Relaxed structures: Na3InCl6

One point defect at a time was put into Na3InCl6: Na vacancy (site 2 of 2); In vacancy. The perfect cell has 40 atoms. Its lattice was held, and the atoms relaxed.

Na3InCl6 (P-31c), relaxed in r2SCAN (our DFT code):
{"group": "P-31c", "cell": {"a": 6.89, "c": 12.44}, "sites": [["Cl", "12i", 0.0457, 0.3635, 0.6288], ["In", "2d", "1/3", "2/3", 0.75], ["Na", "2a", 0, 0, 0.25], ["Na", "4f", "1/3", "2/3", 0.0378]]}

Na3InCl6 (P-31c), relaxed in r2SCAN+D3(BJ) (our DFT code):
{"group": "P-31c", "cell": {"a": 6.823, "c": 12.325}, "sites": [["Cl", "12i", 0.0442, 0.3606, 0.1279], ["In", "2c", "1/3", "2/3", 0.25], ["Na", "2a", 0, 0, 0.25], ["Na", "4f", "1/3", "2/3", 0.5376]]}

Na3InCl6 (P-31c), relaxed in vdW-DF-cx (SIESTA):
{"group": "P-31c", "cell": {"a": 6.974, "c": 12.407}, "sites": [["Cl", "12i", 0.0496, 0.3624, 0.3732], ["In", "2c", "1/3", "2/3", 0.25], ["Na", "2a", 0, 0, 0.25], ["Na", "4f", "1/3", "2/3", 0.5424]]}
